FeNiAsCl (Pmm2)

The starting structure is that of FeTe (P4/nmm), with Te replaced by equal parts of As and Cl and half of the Fe replaced by Ni in one ordered arrangement.

We optimised the atoms and lattice with plane-wave rev-vdW-DF2 in VASP, keeping the symmetry.

Computing times, on virtual CPUs of a shared server
Method | k-points | One run
rev-vdW-DF2 (VASP) | 11×11×7 | 2.8 min on 6 CPUs
One run is the wall time to compute the 4-atom cell from scratch, at fixed geometry with those k-points, plus any analysis of its bands, orbitals and charges, which differs between methods.

A machine-learned potential finds that this structure, once disturbed, distorts and gains at least 48 meV per atom. The density of states is a broadened average over interpolated bands, and can be 20% or more from the value at the Fermi level itself. The Fermi velocity is from interpolated bands, which at times puts it 10 to 20% too low. Bulk FeNiAsCl was computed with parallel spins. At its relaxed geometry under PBE+D3(BJ), one antiparallel start ends about 70 meV per magnetic atom lower, so the moment, gap and stability given are not the ground state's.

data_FeNiAsCl
_symmetry_space_group_name_H-M 'Pmm2'
_symmetry_Int_Tables_number 25
_cell_length_a 3.486
_cell_length_b 3.53
_cell_length_c 5.804
_cell_angle_alpha 90
_cell_angle_beta 90
_cell_angle_gamma 90
loop_
_atom_site_label
_atom_site_fract_x
_atom_site_fract_y
_atom_site_fract_z
Cl1 0.5 0 0.2866
Fe1 0 0 0.0065
Ni1 0.5 0.5 0.9869
As1 0 0.5 0.72

Property | rev-vdW-DF2
Formation energy (eV/atom) | −0.100
Spin moment per atom (μB) | 0.66
Volume per atom (Å³) | 17.85
Density of states at E_F (states/eV per atom) | 0.97
Mean Fermi velocity (10⁵ m/s) | 1.6

It has no band gap in rev-vdW-DF2, and the states at the Fermi level are mainly Fe d and Ni d.